AuCu7O4 (C2/m)

This crystal was modelled from AgCu7O4 (C2/m; itself made from Cu2O by substitution) by replacing Ag by Au.

PBE: plane-wave DFT (GPAW), gave the structure

Computing times, on virtual CPUs of a shared server
Method | k-points | One run
PBE (GPAW) | 6×6×3 | 3 min on 6 CPUs
revTPSS (VASP) | 6×6×3 | not given
One run is the wall time to compute the 12-atom cell from scratch, at fixed geometry with those k-points, plus any analysis of its bands, orbitals and charges, which differs between methods.

{"space_group": "C2/m (No. 12)", "abc_angstrom": [6.235, 6.15, 8.802], "angles": [90, 92.42, 90], "sites": [["O", "4i", 0.2346, 0, 0.6393], ["O", "4i", 0.257, 0, 0.1181], ["Cu", "2c", 0, 0, 0.5], ["Cu", "8j", 0.2633, 0.2481, 0.2409], ["Cu", "2b", 0, 0.5, 0], ["Cu", "2a", 0, 0, 0], ["Au", "2d", 0, 0.5, 0.5]]}

Property | PBE
Band gap (eV) | 0.34
Formation energy (eV/atom) | −0.311
Volume per atom (Å³) | 14.05
Harmonic-mean electron mass (m_e) | 1.364
Harmonic-mean hole mass (m_e) | 0.52

In PBE the gap is direct; the valence edge is mainly Cu d. The machine-learned potential SevenNet-l3i5 has no result, as it relaxes the crystal to another structure.